Relaxed structures: PtNiTe2

The amount of Fe in strained PtNiTe2 was varied, by putting it in place of one Ni atom in cells of 28 and 16 atoms. In each cell the atoms and the lattice normal to the strained plane relaxed.

PtNiTe2 (R3m), under +1% of biaxial strain in the (0001) plane, relaxed in rev-vdW-DF2 (VASP):
{"group": "R3m", "cell": {"a": 3.917, "c": 19.473}, "sites": [["Ni", "3a", 0, 0, 0.3699], ["Pt", "3a", 0, 0, 0.637], ["Te", "3a", 0, 0, 0.0919], ["Te", "3a", 0, 0, 0.9012]]}

Fe substituting for Ni in PtNiTe2 (R3m), under +1% of biaxial strain in the (0001) plane, 14.3% Fe, spin-polarized, relaxed in rev-vdW-DF2 (VASP):
{"group": "R3", "cell": {"a": 10.364, "c": 19.506}, "sites": [["Fe", "3a", 0, 0, 0.0718], ["Ni", "9b", 0.0482, 0.8104, 0.7516], ["Ni", "9b", 0.1429, 0.4278, 0.0848], ["Pt", "3a", 0, 0, 0.3516], ["Pt", "9b", 0.0482, 0.8056, 0.0181], ["Pt", "9b", 0.1436, 0.4282, 0.3521], ["Te", "3a", 0, 0, 0.6164], ["Te", "3a", 0, 0, 0.8077], ["Te", "9b", 0.0485, 0.81, 0.4728], ["Te", "9b", 0.0502, 0.8129, 0.2809], ["Te", "9b", 0.142, 0.4275, 0.6164], ["Te", "9b", 0.1443, 0.43, 0.8076]]}

Fe substituting for Ni in PtNiTe2 (R3m), under +1% of biaxial strain in the (0001) plane, 25% Fe, spin-polarized, relaxed in rev-vdW-DF2 (VASP):
{"group": "R3m", "cell": {"a": 7.834, "c": 19.57}, "sites": [["Fe", "3a", 0, 0, 0.1418], ["Ni", "9b", 0.1671, 0.3341, 0.4623], ["Pt", "3a", 0, 0, 0.8615], ["Pt", "9b", 0.1701, 0.3403, 0.1957], ["Te", "3a", 0, 0, 0.4087], ["Te", "3a", 0, 0, 0.6028], ["Te", "9b", 0.0014, 0.5007, 0.5972], ["Te", "9b", 0.1676, 0.3352, 0.7398]]}
